Relaxed structures: SrNi2Ge

Films of SrNi2Ge were cut with (10-10) or (11-20) faces. Each has the bulk's composition, and bare surfaces. Indices refer to the conventional cell of the ordered crystal (R-3m). The in-plane lattice was held at the bulk's, and all atoms relaxed.

The (10-10) surface of SrNi2Ge (R-3m), 9.4 Å film, relaxed in r2SCAN:
32
Lattice="4.0955 0 0 0 15.7204 0 0 0 21.2377" pbc="T T F"
Sr 2.048 10.446 6.436
Ni 2.048 13.305 6.367
Ni 2.048 7.675 6.674
Ge 2.048 2.952 6.888
Sr 0 5.361 7.063
Ge 0 13.047 7.4
Ni 0 8.247 7.663
Ni 0 2.544 7.926
Sr 2.048 0.013 8.444
Ni 2.048 12.708 8.645
Ge 2.048 7.885 8.917
Ni 2.048 2.798 9.209
Ni 0 13.51 9.694
Ni 0 7.524 9.997
Sr 0 10.546 10.155
Ge 0 2.446 10.293
Ge 2.048 13.275 10.945
Sr 2.048 5.175 11.083
Ni 2.048 8.196 11.241
Ni 2.048 2.211 11.544
Ni 0 12.922 12.029
Ge 0 7.836 12.321
Ni 0 3.013 12.593
Sr 0 15.708 12.794
Ni 2.048 13.176 13.312
Ni 2.048 7.473 13.575
Ge 2.048 2.673 13.837
Sr 2.048 10.359 14.175
Ge 0 12.769 14.349
Ni 0 8.045 14.564
Sr 0 5.275 14.802
Ni 0 2.415 14.871

The (10-10) surface of SrNi2Ge (R-3m), 9.4 Å film, relaxed in PBEsol:
32
Lattice="4.0766 0 0 0 15.5496 0 0 0 21.2377" pbc="T T F"
Sr 2.038 10.317 6.508
Ni 2.038 13.152 6.47
Ni 2.038 7.518 6.673
Ge 2.038 2.848 6.774
Sr 0 5.273 7.268
Ge 0 12.896 7.508
Ni 0 8.183 7.678
Ni 0 2.45 7.825
Sr 2.038 0.002 8.538
Ni 2.038 12.549 8.75
Ge 2.038 7.84 8.905
Ni 2.038 2.854 9.104
Ni 0 13.376 9.808
Ni 0 7.443 10.006
Sr 0 10.418 10.131
Ge 0 2.448 10.19
Ge 2.038 13.102 11.048
Sr 2.038 5.131 11.107
Ni 2.038 8.107 11.232
Ni 2.038 2.173 11.43
Ni 0 12.696 12.134
Ge 0 7.709 12.333
Ni 0 3 12.488
Sr 0 -0.002 12.7
Ni 2.038 13.1 13.412
Ni 2.038 7.367 13.56
Ge 2.038 2.654 13.73
Sr 2.038 10.276 13.97
Ge 0 12.702 14.464
Ni 0 8.031 14.564
Sr 0 5.232 14.73
Ni 0 2.398 14.768
